Relaxed structures: Al2SeS

A uniaxial stress strained Al2SeS along [100]. Positive strain is tensile. Indices refer to the conventional cell of the ordered crystal (Pmn21). The atoms and the rest of the lattice relaxed, so that the only stress is the imposed one.

Al2SeS (Pmn21), -1.6% uniaxial strain along [100], relaxed in PBE (VASP):
{"group": "Pmn2_1", "cell": {"a": 3.685, "b": 9.349, "c": 5.838}, "sites": [["Al", "2a", 0, 0.6234, 0.0649], ["Al", "2a", 0, 0.8838, 0.9109], ["S", "2a", 0, 0.0647, 0.1881], ["Se", "2a", 0, 0.4017, 0.836]]}

Al2SeS (Pmn21), -0.8% uniaxial strain along [100], relaxed in PBE (VASP):
{"group": "Pmn2_1", "cell": {"a": 3.715, "b": 9.348, "c": 5.82}, "sites": [["Al", "2a", 0, 0.6234, 0.0646], ["Al", "2a", 0, 0.884, 0.9112], ["S", "2a", 0, 0.0646, 0.1896], ["Se", "2a", 0, 0.4018, 0.8347]]}

Al2SeS (Pmn21), +0.8% uniaxial strain along [100], relaxed in PBE (VASP):
{"group": "Pmn2_1", "cell": {"a": 3.775, "b": 9.345, "c": 5.783}, "sites": [["Al", "2a", 0, 0.6233, 0.0635], ["Al", "2a", 0, 0.8844, 0.9119], ["S", "2a", 0, 0.0642, 0.1929], ["Se", "2a", 0, 0.402, 0.8317]]}

Al2SeS (Pmn21), +1.6% uniaxial strain along [100], relaxed in PBE (VASP):
{"group": "Pmn2_1", "cell": {"a": 3.805, "b": 9.343, "c": 5.765}, "sites": [["Al", "2a", 0, 0.6233, 0.0629], ["Al", "2a", 0, 0.8847, 0.9123], ["S", "2a", 0, 0.064, 0.1947], ["Se", "2a", 0, 0.4021, 0.8301]]}

Al2SeS (Pmn21), +1.6% uniaxial strain along [100], other dimensions held, relaxed in PBE (VASP):
{"group": "Pmn2_1", "cell": {"a": 3.805, "b": 9.346, "c": 5.801}, "sites": [["Al", "2a", 0, 0.6232, 0.0618], ["Al", "2a", 0, 0.8851, 0.9136], ["S", "2a", 0, 0.0632, 0.1972], ["Se", "2a", 0, 0.4028, 0.8274]]}
